Ni6InGaN (P42/mmc)

This crystal was built from Ni6In2N (Fm-3m) by replacing 50% of the In by Ga in an ordered pattern, then rearranging the Ga and In atoms into a pattern of space group P42/mmc.

How was it computed?
VASP relaxed the cell in r2SCAN, with PBE PAW potentials (N, Ni, Ga_d, In_d), a 520 eV cutoff, Gaussian smearing of 0.1 eV. A copy was also relaxed with PBEsol (VASP).

Computing times, on virtual CPUs of a shared Intel Xeon server
Method | k-points | One run
r2SCAN (VASP) | 7×7×5 | not given
PBEsol (VASP) | 7×7×5 | not given
SCAN+rVV10 (VASP) | 7×7×5 | not given
PBEsol+DMFT (w2dynamics) | 6×6×6 | 11 min on 16 CPUs
One run is the wall time to compute the 18-atom cell from scratch, at fixed geometry with those k-points, plus any analysis of its bands, orbitals and charges, which differs between methods. DMFT's k-points and times are for primitive cells, which can have fewer atoms, and one run covers its bands and all the iterations of its loop.

The properties listed below are for a state with no moment on Ni. The density of states is a broadened average over interpolated bands, and can be 20% or more from the value at the Fermi level itself. The k-mesh alone can make changes of about 3% in the density of states, so its trend here is hardly resolved.

What does the calculation predict?
Property | r2SCAN | PBEsol
Formation energy (eV/atom) | −0.185 | −0.243
Volume per atom (Å³) | 11.31 | 11.17
Density of states within 0.4 eV of E_F (states/eV per atom) | 0.59 | 0.63

It has no band gap in r2SCAN, and the states at the Fermi level are mainly Ni d. Dynamical mean-field theory (PBEsol+DMFT in w2dynamics; U = 8.9 eV and J = 0.93 eV on Ni d; a static U of 6 eV on N p) describes the paramagnet at 600 K. Such results depend on U and J, and some true Mott insulators stay metals. The paramagnet is a Fermi liquid. It has a mass enhancement of 1.4 and no large unscreened d moment.

What is known of its stability?
At 0 K, the machine-learned potential PET-OMat-S finds no imaginary vibration in a supercell of 72 atoms. In r2SCAN another ordering, of space group P4/nmm, lies 5 meV/atom lower.

Where are the atoms?
The crystal is tetragonal (P42/mmc). Its primitive cell in extended XYZ format, in Å:
18
Lattice="3.734 0 3.734 3.734 0 -3.734 0 7.2996 0" pbc="T T T"
N 0 0 0
N 3.734 3.65 0
Ni 5.614 3.65 -0.081
Ni 1.88 0 0.081
Ni 1.854 3.65 0.081
Ni 5.588 0 -0.081
Ni 0 1.871 0
Ni 3.734 5.521 0
Ni 0 5.428 0
Ni 3.734 1.778 0
Ni 3.653 3.65 1.88
Ni 3.815 0 -1.854
Ni 3.815 3.65 -1.88
Ni 3.653 0 1.854
Ga 1.867 1.825 1.867
Ga 1.867 5.475 1.867
In 1.867 5.475 -1.867
In 1.867 1.825 -1.867